Relaxed structures: In5Al2NP6

In In5Al2NP6, one P atom in 12 (site 3 of 6) was replaced by C, Si or Ge. All runs used one cell of 28 atoms, in which the atoms and the lattice relaxed.

In5Al2NP6 (P1), relaxed in r2SCAN:
28
Lattice="-0.0001 -7.983 -0.0012 8.6516 -1.9956 0.0184 -3.6232 3.9928 9.1218" pbc="T T T"
P 4.533 -7.983 0.803
P 4.533 -3.991 0.804
In 2.999 -5.987 1.087
In 2.999 -1.996 1.087
P -0.843 -3.991 2.224
P -0.843 0 2.225
In 6.315 -7.983 2.618
In 6.315 -3.991 2.619
P 2.392 -5.986 3.583
P 2.392 -1.995 3.584
In 0.921 -3.991 4.018
In 0.921 0.001 4.019
P 5.376 -3.991 4.997
P 5.376 0 4.998
Al 4.092 -5.987 5.215
Al 4.092 -1.995 5.216
P 0.053 -3.99 6.393
P 0.053 0.001 6.393
In -1.45 -1.994 6.788
In -1.45 1.997 6.788
P 3.221 -5.986 7.427
P 3.221 -1.995 7.428
Al 1.933 -3.99 7.811
Al 1.933 0.001 7.812
N -2.308 -1.994 8.804
N -2.308 1.997 8.804
In -3.404 -3.99 9.023
In -3.404 0.001 9.023

In5Al2NP6 (P1), relaxed in PBEsol:
28
Lattice="-0.0003 -7.9572 -0.0019 8.6157 -1.989 0.0184 -3.6079 3.9806 9.0873" pbc="T T T"
P 4.51 -7.957 0.805
P 4.51 -3.978 0.806
In 2.984 -5.968 1.079
In 2.984 -1.989 1.08
P -0.842 -3.978 2.214
P -0.841 0 2.215
In 6.288 -7.957 2.608
In 6.288 -3.978 2.609
P 2.376 -5.967 3.562
P 2.377 -1.988 3.563
In 0.914 -3.977 4.005
In 0.914 0.002 4.006
P 5.36 -3.978 4.977
P 5.36 0 4.978
Al 4.076 -5.967 5.19
Al 4.076 -1.989 5.191
P 0.051 -3.977 6.37
P 0.051 0.002 6.371
In -1.444 -1.987 6.763
In -1.444 1.991 6.764
P 3.214 -5.966 7.4
P 3.214 -1.988 7.401
Al 1.932 -3.977 7.784
Al 1.932 0.002 7.784
N -2.303 -1.987 8.77
N -2.303 1.991 8.771
In -3.387 -3.976 8.988
In -3.387 0.002 8.989

In5Al2NP6 (P1), relaxed in r2SCAN+D3(BJ)+SOC:
28
Lattice="-0.0001 -7.9469 -0.0012 8.6102 -1.9866 0.0195 -3.6047 3.9747 9.0833" pbc="T T T"
P 4.511 -7.947 0.801
P 4.511 -3.973 0.802
In 2.982 -5.96 1.084
In 2.982 -1.986 1.084
P -0.839 -3.973 2.213
P -0.839 0 2.214
In 6.283 -7.947 2.608
In 6.283 -3.973 2.609
P 2.382 -5.959 3.568
P 2.382 -1.986 3.569
In 0.914 -3.972 4.003
In 0.914 0.001 4.003
P 5.353 -3.973 4.977
P 5.353 0 4.977
Al 4.074 -5.96 5.193
Al 4.074 -1.986 5.194
P 0.055 -3.972 6.367
P 0.055 0.001 6.368
In -1.443 -1.985 6.758
In -1.443 1.988 6.759
P 3.208 -5.959 7.397
P 3.209 -1.986 7.397
Al 1.929 -3.972 7.78
Al 1.929 0.001 7.78
N -2.299 -1.985 8.767
N -2.299 1.988 8.768
In -3.386 -3.972 8.984
In -3.386 0.001 8.984

In5Al2NP6 (started in P1), relaxed in HSE06:
{"group": "Cm", "cell": {"a": 17.302, "b": 3.984, "c": 9.805, "beta": 111.59}, "sites": [["Al", "2a", 0.2908, 0, 0.8552], ["Al", "2a", 0.3558, 0.5, 0.5703], ["In", "2a", 0.0106, 0, 0.9893], ["In", "2a", 0.072, 0.5, 0.7442], ["In", "2a", 0.1454, 0, 0.4401], ["In", "2a", 0.198, 0.5, 0.1181], ["In", "2a", 0.4248, 0, 0.2854], ["N", "2a", 0.0689, 0.5, 0.9649], ["P", "2a", 0.0023, 0, 0.2439], ["P", "2a", 0.1496, 0, 0.7002], ["P", "2a", 0.2201, 0.5, 0.3918], ["P", "2a", 0.2802, 0, 0.0873], ["P", "2a", 0.3566, 0.5, 0.8132], ["P", "2a", 0.4252, 0, 0.5461]]}

C substituting for P (site 3 of 6) in In5Al2NP6 (P1), 1 in 12, relaxed in r2SCAN:
28
Lattice="0.0006 -7.7597 -0.0025 8.6319 -1.9406 -0.0018 -3.6361 3.8829 9.0538" pbc="T T T"
P 4.58 -7.793 0.709
P 4.55 -3.843 0.704
In 2.988 -5.839 1.044
In 2.92 -1.916 1.053
P -0.859 -3.877 2.191
P 7.757 -1.942 2.159
In 6.219 -7.754 2.621
In 6.205 -3.885 2.617
P 2.406 -1.942 3.547
P 2.473 -5.813 3.582
In 0.88 0.026 3.946
In 0.881 -3.902 3.977
P 5.356 -3.925 5.012
P 5.308 0.045 4.987
Al 4.082 -1.95 5.226
Al 3.946 -5.812 5.505
P 0.144 0.038 6.349
P 0.144 -3.914 6.37
In -1.479 1.939 6.723
In -1.398 -1.936 6.752
C 3.196 -5.817 7.347
P 3.149 -1.94 7.377
Al 2.124 -4.153 7.688
Al 2.118 0.279 7.688
N -2.344 -1.962 8.72
N -2.382 1.966 8.707
In 4.978 -5.814 8.763
In -3.445 -0.006 8.908

C substituting for P (site 3 of 6) in In5Al2NP6 (P1), 1 in 12, relaxed in PBEsol:
28
Lattice="0.0005 -7.7213 -0.0034 8.6036 -1.9309 -0.0065 -3.6289 3.8647 9.0197" pbc="T T T"
P 4.56 -7.754 0.699
P 4.529 -3.824 0.695
In 2.973 -5.81 1.037
In 2.905 -1.907 1.046
P 7.73 -1.931 2.143
P -0.86 -3.857 2.176
In 6.193 -7.715 2.603
In 6.178 -3.864 2.599
P 2.392 -1.933 3.528
P 2.466 -5.783 3.561
In 0.871 0.029 3.933
In 0.868 -3.885 3.962
P 5.345 -3.91 4.986
P 5.292 0.048 4.96
Al 4.066 -1.941 5.202
Al 3.93 -5.781 5.481
P 0.145 0.04 6.33
P 0.145 -3.894 6.351
In -1.395 -1.925 6.727
In -1.479 1.931 6.697
C 3.2 -5.787 7.325
P 3.125 -1.929 7.349
Al 2.123 -4.136 7.659
Al 2.117 0.282 7.661
In 4.965 -5.783 8.727
N -2.346 -1.952 8.685
N -2.385 1.959 8.673
In -3.441 -0.005 8.87

C substituting for P (site 3 of 6) in In5Al2NP6 (P1), 1 in 12, relaxed in HSE06:
28
Lattice="0.0036 -7.7353 -0.0004 8.628 -1.9378 -0.0026 -3.637 3.8696 9.053" pbc="T T T"
P 4.584 -7.768 0.708
P 4.553 -3.832 0.704
In 2.985 -5.822 1.04
In 2.917 -1.912 1.047
P -0.853 -3.863 2.191
P 7.756 -1.937 2.158
In 6.209 -7.732 2.623
In 6.195 -3.876 2.618
P 2.403 -1.938 3.541
P 2.47 -5.798 3.58
In 0.875 -3.893 3.984
In 0.872 0.022 3.952
P 5.356 -3.917 5.011
P 5.306 0.043 4.986
Al 4.076 -1.948 5.226
Al 3.942 -5.797 5.509
P 0.146 -3.903 6.373
P 0.144 0.037 6.351
In -1.483 1.931 6.725
In -1.402 -1.931 6.757
C 3.206 -5.802 7.353
P 3.15 -1.937 7.377
Al 2.128 -4.146 7.688
Al 2.12 0.275 7.688
N -2.34 -1.954 8.719
N -2.378 1.957 8.704
In 4.98 -5.801 8.762
In -3.444 -0.007 8.906

Si substituting for P (site 3 of 6) in In5Al2NP6 (P1), 1 in 12, relaxed in r2SCAN:
28
Lattice="0.0008 -7.9332 -0.0019 8.7577 -1.9841 0.0036 -3.6836 3.9691 9.1607" pbc="T T T"
P 4.579 -7.914 0.827
P 4.602 -3.985 0.836
In 2.996 -5.939 1.096
In 3.038 -1.994 1.097
P -0.842 -3.968 2.236
P -0.805 0.003 2.229
In 6.414 -7.953 2.605
In 6.427 -3.947 2.612
P 2.414 -5.948 3.585
P 2.414 -1.982 3.599
In 0.916 -3.967 4.045
In 0.919 0.003 4.054
P 5.439 -3.953 4.967
P 5.46 -0.016 4.98
Al 4.159 -5.955 5.174
Al 4.127 -1.98 5.223
P 0.017 -3.946 6.416
P 0.03 -0.017 6.422
In -1.537 -1.976 6.809
In -1.492 1.979 6.823
Si 3.26 -5.947 7.426
P 3.259 -1.983 7.454
Al 1.885 -3.938 7.855
Al 1.893 -0.027 7.859
N -2.334 -1.953 8.842
N -2.313 1.959 8.852
In -3.472 -3.971 9.012
In -3.448 0.008 9.07

Si substituting for P (site 3 of 6) in In5Al2NP6 (P1), 1 in 12, relaxed in PBEsol:
28
Lattice="0.0009 -7.898 -0.0031 8.7268 -1.9754 0.002 -3.672 3.9529 9.1254" pbc="T T T"
P 4.559 -7.876 0.829
P 4.584 -3.969 0.837
In 2.979 -5.912 1.089
In 3.027 -1.985 1.089
P -0.839 -3.95 2.226
P -0.8 0.004 2.212
In 6.391 -7.919 2.592
In 6.405 -3.927 2.601
P 2.399 -5.922 3.565
P 2.4 -1.972 3.577
In 0.908 -3.949 4.033
In 0.908 0.004 4.041
P 5.423 -3.935 4.943
P 5.45 -0.016 4.959
Al 4.145 -5.93 5.148
Al 4.111 -1.97 5.199
P 0.016 -3.925 6.393
P 0.028 -0.018 6.4
In -1.536 -1.966 6.781
In -1.485 1.972 6.797
Si 3.248 -5.919 7.395
P 3.254 -1.973 7.427
Al 1.885 -3.918 7.827
Al 1.893 -0.027 7.831
N -2.334 -1.944 8.806
N -2.309 1.953 8.818
In -3.457 -3.952 8.972
In -3.436 0.011 9.034

Ge substituting for P (site 3 of 6) in In5Al2NP6 (P1), 1 in 12, relaxed in r2SCAN:
28
Lattice="0.001 -7.9381 -0.002 8.7654 -1.9855 0.0009 -3.6897 3.9717 9.1673" pbc="T T T"
P 4.579 -7.917 0.832
P 4.606 -3.989 0.84
In 2.998 -5.94 1.098
In 3.044 -1.997 1.098
P -0.841 -3.971 2.239
P -0.803 0.004 2.232
In 6.424 -7.959 2.602
In 6.438 -3.948 2.61
P 2.412 -5.952 3.587
P 2.414 -1.983 3.6
In 0.918 -3.969 4.049
In 0.92 0.002 4.059
P 5.442 -3.952 4.963
P 5.467 -0.019 4.978
Al 4.172 -5.959 5.154
Al 4.128 -1.981 5.222
P 0.009 -3.946 6.418
P 0.023 -0.019 6.425
In -1.546 -1.977 6.813
In -1.495 1.981 6.829
Ge 3.256 -5.95 7.42
P 3.262 -1.984 7.457
Al 1.868 -3.925 7.864
Al 1.877 -0.042 7.869
N -2.336 -1.951 8.849
N -2.313 1.957 8.86
In -3.463 -3.974 9.028
In -3.451 0.009 9.08

Ge substituting for P (site 3 of 6) in In5Al2NP6 (P1), 1 in 12, relaxed in PBEsol:
28
Lattice="0.0011 -7.9044 -0.0032 8.7348 -1.9772 -0.0007 -3.6783 3.9563 9.1332" pbc="T T T"
P 4.559 -7.88 0.835
P 4.588 -3.974 0.844
In 2.981 -5.914 1.092
In 3.034 -1.989 1.09
P -0.838 -3.954 2.23
P -0.797 0.005 2.216
In 6.402 -7.926 2.589
In 6.418 -3.929 2.599
P 2.397 -5.927 3.567
P 2.399 -1.973 3.578
In 0.911 -3.951 4.037
In 0.91 0.003 4.046
P 5.427 -3.935 4.939
P 5.458 -0.02 4.958
Al 4.16 -5.936 5.126
Al 4.111 -1.971 5.197
P 0.007 -3.925 6.396
P 0.02 -0.021 6.403
In -1.546 -1.968 6.786
In -1.488 1.973 6.805
Ge 3.242 -5.923 7.387
P 3.258 -1.974 7.431
Al 1.865 -3.904 7.839
Al 1.875 -0.045 7.843
N -2.337 -1.942 8.814
N -2.31 1.952 8.827
In -3.448 -3.956 8.988
In -3.439 0.011 9.047

Ge substituting for P (site 3 of 6) in In5Al2NP6 (P1), 1 in 12, relaxed in r2SCAN+D3(BJ)+SOC:
28
Lattice="0.0005 -7.8995 -0.0004 8.7244 -1.9754 0.0027 -3.6708 3.9503 9.1274" pbc="T T T"
P 4.558 -7.879 0.83
P 4.584 -3.971 0.839
In 2.982 -5.912 1.097
In 3.029 -1.987 1.096
P -0.837 -3.952 2.229
P -0.796 0.004 2.22
In 6.392 -7.92 2.593
In 6.408 -3.928 2.6
P 2.401 -5.925 3.572
P 2.403 -1.974 3.586
In 0.911 -3.951 4.034
In 0.914 0.001 4.045
P 5.42 -3.933 4.942
P 5.445 -0.019 4.958
Al 4.154 -5.93 5.134
Al 4.11 -1.971 5.2
P 0.011 -3.928 6.393
P 0.024 -0.021 6.401
In -1.54 -1.969 6.783
In -1.488 1.97 6.798
Ge 3.244 -5.923 7.39
P 3.25 -1.975 7.427
Al 1.865 -3.908 7.832
Al 1.874 -0.042 7.838
N -2.328 -1.945 8.812
N -2.304 1.947 8.823
In -3.445 -3.957 8.989
In -3.435 0.007 9.04

Ge substituting for P (site 3 of 6) in In5Al2NP6 (P1), 1 in 12, relaxed in HSE06:
28
Lattice="0.0015 -7.9313 0.0009 8.7616 -1.9844 0.0054 -3.6844 3.9652 9.1616" pbc="T T T"
P 4.578 -7.913 0.842
P 4.605 -3.986 0.85
In 3.001 -5.936 1.097
In 3.047 -1.997 1.1
P -0.841 -3.968 2.244
P -0.804 0.004 2.238
In 6.426 -7.952 2.605
In 6.441 -3.947 2.612
P 2.403 -5.95 3.577
P 2.41 -1.983 3.599
In 0.925 -3.967 4.048
In 0.926 -0.001 4.058
P 5.443 -3.949 4.965
P 5.468 -0.019 4.982
Al 4.171 -5.954 5.13
Al 4.126 -1.98 5.214
P 0.005 -3.944 6.412
P 0.017 -0.021 6.418
In -1.547 -1.978 6.816
In -1.495 1.978 6.833
Ge 3.282 -5.949 7.415
P 3.274 -1.985 7.458
Al 1.849 -3.915 7.866
Al 1.856 -0.057 7.871
N -2.325 -1.951 8.847
N -2.302 1.951 8.86
In -3.446 -3.975 9.042
In -3.439 0.005 9.086
